Relaxed structures: V2MoS4Se2

In V2MoS4Se2, every V atom was replaced by Ti or Mn. Each began in the structure of V2MoS4Se2, and the atoms and the lattice relaxed within its symmetry.

V2MoS4Se2 (P3m1), spin-polarized, unstable to distortion according to a learned potential, relaxed in r2SCAN+rVV10 (VASP):
{"group": "P3m1", "cell": {"a": 3.223, "c": 19.267}, "sites": [["Mo", "1a", 0, 0, 0.6441], ["S", "1a", 0, 0, 0.2392], ["S", "1a", 0, 0, 0.3917], ["S", "1b", "1/3", "2/3", 0.0779], ["S", "1b", "1/3", "2/3", 0.9253], ["Se", "1b", "1/3", "2/3", 0.5563], ["Se", "1b", "1/3", "2/3", 0.7318], ["V", "1a", 0, 0, 0.0016], ["V", "1b", "1/3", "2/3", 0.3154]]}

Ti2MoS4Se2 (P3m1), relaxed in rev-vdW-DF2 (VASP):
{"group": "P3m1", "cell": {"a": 3.318, "c": 18.876}, "sites": [["Mo", "1a", 0, 0, 0.6437], ["S", "1a", 0, 0, 0.2376], ["S", "1a", 0, 0, 0.3971], ["S", "1b", "1/3", "2/3", 0.0801], ["S", "1b", "1/3", "2/3", 0.9203], ["Se", "1b", "1/3", "2/3", 0.5554], ["Se", "1b", "1/3", "2/3", 0.7323], ["Ti", "1a", 0, 0, 0.0001], ["Ti", "1b", "1/3", "2/3", 0.3168]]}

Ti2MoS4Se2 (P3m1), relaxed in r2SCAN+rVV10 (VASP):
{"group": "P3m1", "cell": {"a": 3.328, "c": 19.151}, "sites": [["Mo", "1a", 0, 0, 0.6441], ["S", "1a", 0, 0, 0.2391], ["S", "1a", 0, 0, 0.3956], ["S", "1b", "1/3", "2/3", 0.078], ["S", "1b", "1/3", "2/3", 0.9215], ["Se", "1b", "1/3", "2/3", 0.5579], ["Se", "1b", "1/3", "2/3", 0.7304], ["Ti", "1a", 0, 0, 0.9998], ["Ti", "1b", "1/3", "2/3", 0.3171]]}

Mn2MoS4Se2 (P3m1), spin-polarized, relaxed in r2SCAN+rVV10 (VASP) (doubtful):
{"group": "P3m1", "cell": {"a": 3.304, "c": 18.647}, "sites": [["Mn", "1a", 0, 0, 0.0052], ["Mn", "1b", "1/3", "2/3", 0.3117], ["Mo", "1a", 0, 0, 0.6443], ["S", "1a", 0, 0, 0.236], ["S", "1a", 0, 0, 0.3875], ["S", "1b", "1/3", "2/3", 0.0808], ["S", "1b", "1/3", "2/3", 0.9292], ["Se", "1b", "1/3", "2/3", 0.5553], ["Se", "1b", "1/3", "2/3", 0.7334]]}
